Crystal record: CuCdNiF6 (P-31c)

The starting structure is that of LiCdFeF6 (P-31c), with Fe replaced by Ni, and Li replaced by Cu.

VASP relaxed the atoms and the lattice in PBE+U, with PBE PAW potentials (F, Ni_pv, Cu, Cd), a 520 eV cutoff, Gaussian smearing of 0.05 eV, U = 6.2 eV on Ni d and 5×5×3 k-points along the computed cell's own vectors. r2SCAN was run once at that geometry, with no U, from the same starting spins. The spins are collinear and spin–orbit coupling is left out, so no moment has an orbital part. An atom's moment is the part within a sphere round it, so the atoms' moments needn't add up to the cell's. In a test, such moments on V to Ni lay typically 0.2 to 0.4 μB from measured ordered moments. In a test, a search of spin orders like the one below ended with antiparallel spins for three in four known antiferromagnets, and with parallel ones for seven in eight ferromagnets.

Computing times, on virtual CPUs of a shared Intel Xeon server
Method | k-points | Work | Runs | Total CPU time
PBE+U (VASP) | 5×5×3 | 1 cell of 18 atoms, relaxed | 10 | 9.2 h
r2SCAN (VASP) | 5×5×3 | 1 cell of 18 atoms, fixed geometry | 1 | 61 min
A total includes any relaxation, mostly from another method's geometry, and further runs for band edges, spin states, other properties or references, whose cells and meshes can differ.

A machine-learned potential finds that the relaxed structure, once disturbed, distorts and gains about 14 meV per atom or more. In a metal, r2SCAN tends to overstate moments. The PBE+U formation energy is against the pure elements, each relaxed by the same method but with no U on Ni. It includes the fitted corrections of Wang et al. (2021) that the Materials Project uses: −0.462 eV for each F and −2.541 eV for each Ni. In a test on known compounds, such values lay typically 0.05 eV per atom from measured enthalpies, and over 0.18 in one case of ten. It doesn't show whether the crystal is stable against other compounds.

Property | Method and value
Net spin moment of the 18-atom cell | PBE+U gives 6.00 μB, r2SCAN gives 6.00 μB
Formation energy | PBE+U gives −2.189 eV/atom
Volume | PBE+U gives 13.07 Å³ per atom

In PBE+U the state given has parallel spins, and no gap or one of under 0.1 eV. Its spins started with sizes of 1 μB on Ni and 1 μB on Cu. The crystal was first relaxed from a start with parallel spins, and two other patterns of signs were then tried at that geometry. The first state is the one given. The nearest other had antiparallel spins that don't cancel, with a net moment of 2.00 μB for this cell, and lay within 1 meV per atom of Cu or Ni of it, above or below. So small a difference leaves the true order open. The relaxation kept the symmetry of the atoms and their starting spins. Any distortions of under 0.02 Å were then averaged out.

The crystal is trigonal (P-31c). Its 18-atom cell in fractional coordinates:
a, b, c = 5.291, 5.291, 9.702 Å; α, β, γ = 90°, 90°, 120°
F 0.6499 0.0027 0.6368
F 0.3501 0.9973 0.3632
F 0.9973 0.6472 0.6368
F 0.6499 0.6472 0.8632
F 0.0027 0.3528 0.3632
F 0.3501 0.3528 0.1368
F 0.3528 0.3501 0.6368
F 0.9973 0.3501 0.8632
F 0.6472 0.6499 0.3632
F 0.0027 0.6499 0.1368
F 0.3528 0.0027 0.8632
F 0.6472 0.9973 0.1368
Ni 0.6667 0.3333 0.75
Ni 0.3333 0.6667 0.25
Cu 0.3333 0.6667 0.75
Cu 0.6667 0.3333 0.25
Cd 0 0 0.5
Cd 0 0 0

Spin moments in μB, in the same order of atoms:
PBE+U: 0.06 0.06 0.06 0.06 0.06 0.06 0.06 0.06 0.06 0.06 0.06 0.06 1.84 1.84 0.74 0.74 0.01 0.01
r2SCAN: 0.07 0.07 0.07 0.07 0.07 0.07 0.07 0.07 0.07 0.07 0.07 0.07 1.77 1.77 0.76 0.76 0.01 0.01